Monoclinic Mo3ReS5Te3 from first principles

Mo3ReS5Te3 was modelled from Mo3ReS5Se3 (Pm; itself made from MoS2 by substitution) by replacing Se by Te.

How was it computed?
Structure relaxed by rev-vdW-DF2 in the program VASP.

Computing times, on virtual CPUs of a shared server
Method | k-points | One run
rev-vdW-DF2 (VASP) | 5×9×3 | 3.3 min on 12 CPUs
r2SCAN (VASP) | 5×9×3 | 8 min on 4 CPUs
One run is the wall time to compute the 12-atom cell from scratch, at fixed geometry with those k-points, plus any analysis of its bands, orbitals and charges, which differs between methods.

The density of states is a broadened average over interpolated bands, and can be 20% or more from the value at the Fermi level itself. The orbitals' densities at the program's own Fermi level add up to more than the rev-vdW-DF2 density of states. Two such values in three are over 10% too low, and some by half. The formation energy's elemental references include the S8 molecule.

Where are the atoms?
The crystal is monoclinic (Pm). Its primitive cell in extended XYZ format, in Å:
12
Lattice="0 5.6998 0.0007 -3.3233 0 0 0 0.0274 13.0527" pbc="T T T"
S -1.662 1.871 4.537
S 0 0.992 11.605
S -1.662 1.842 1.486
S -1.662 3.842 11.603
S 0 4.773 1.572
Te 0 0.999 8.172
Te -1.662 3.837 8.187
Te 0 4.749 4.915
Mo -1.662 1.935 10.115
Mo -1.662 3.711 2.997
Mo 0 4.791 10.112
Re 0 1.02 3.019

What does the calculation predict?
Property | rev-vdW-DF2
Formation energy (eV/atom) | −0.544
Volume per atom (Å³) | 20.60
Density of states within 0.4 eV of E_F (states/eV per atom) | 0.34

It has no band gap in rev-vdW-DF2, and the states at the Fermi level are mainly Re d and Mo d.